Relaxed structures: HfZrSe4

In HfZrSe4, a fraction x of the Zr atoms was replaced by Sn. Every composition used one cell of 12 atoms with 2 of these sites, and the atoms and the lattice relaxed.

Hf2ZrSnSe8 (P1), relaxed in PBE (VASP):
12
Lattice="0.017 6.5475 -0.1192 0.1269 0.1255 -6.7065 -6.5322 -0.0759 0.1232" pbc="T T T"
Se -3.428 2.602 -6.389
Se -2.196 5.88 -5.758
Zr -4.76 4.703 -5.435
Hf -1.518 1.873 -4.695
Se -5.669 0.515 -4.117
Se -6.393 3.65 -3.442
Se -3.19 3.642 -3.236
Se -2.343 0.804 -2.459
Hf -4.892 1.861 -1.997
Sn -1.346 5.082 -1.499
Se -5.382 6.014 -0.906
Se -0.165 2.922 -0.225

HfSnSe4 (Pc), relaxed in PBE (VASP):
{"group": "Pc", "cell": {"a": 6.29, "b": 6.76, "c": 6.872, "beta": 92.72}, "sites": [["Hf", "2a", 0.2951, 0.2845, 0.7609], ["Se", "2a", 0.1142, 0.3866, 0.3917], ["Se", "2a", 0.3842, 0.0595, 0.074], ["Se", "2a", 0.5512, 0.463, 0.498], ["Se", "2a", 0.8875, 0.1549, 0.8122], ["Sn", "2a", 0.7677, 0.2191, 0.1892]]}
